Relaxed structures: MnCoPd2

Biaxial strain was applied to MnCoPd2 in the (100) plane. Positive strain is tensile. Indices refer to the conventional cell of the ordered crystal (Pmmm). On the tetragonal axes of the simpler crystal in which Mn and Co aren't told apart, (100) is of the type {100}. The atoms and the rest of the lattice relaxed, so that the only stress is the imposed one.

MnCoPd2 (Pmmm), -1.2% biaxial strain in the (100) plane, spin-polarized, relaxed in PBE (VASP):
{"group": "Pmmm", "cell": {"a": 2.797, "b": 3.677, "c": 5.4}, "sites": [["Co", "1c", 0, 0, 0.5], ["Mn", "1a", 0, 0, 0], ["Pd", "2t", 0.5, 0.5, 0.2555]]}

MnCoPd2 (Pmmm), +1.2% biaxial strain in the (100) plane, spin-polarized, relaxed in PBE (VASP):
{"group": "Pmmm", "cell": {"a": 2.747, "b": 3.766, "c": 5.531}, "sites": [["Co", "1c", 0, 0, 0.5], ["Mn", "1a", 0, 0, 0], ["Pd", "2t", 0.5, 0.5, 0.2563]]}

MnCoPd2 (Pmmm), +2.4% biaxial strain in the (100) plane, spin-polarized, relaxed in PBE (VASP):
{"group": "Pmmm", "cell": {"a": 2.727, "b": 3.811, "c": 5.597}, "sites": [["Co", "1c", 0, 0, 0.5], ["Mn", "1a", 0, 0, 0], ["Pd", "2t", 0.5, 0.5, 0.2568]]}

MnCoPd2 (Pmmm), +2.4% biaxial strain in the (100) plane, other dimensions held, spin-polarized, relaxed in PBE (VASP):
{"group": "Pmmm", "cell": {"a": 2.771, "b": 3.811, "c": 5.597}, "sites": [["Co", "1c", 0, 0, 0.5], ["Mn", "1a", 0, 0, 0], ["Pd", "2t", 0.5, 0.5, 0.2568]]}
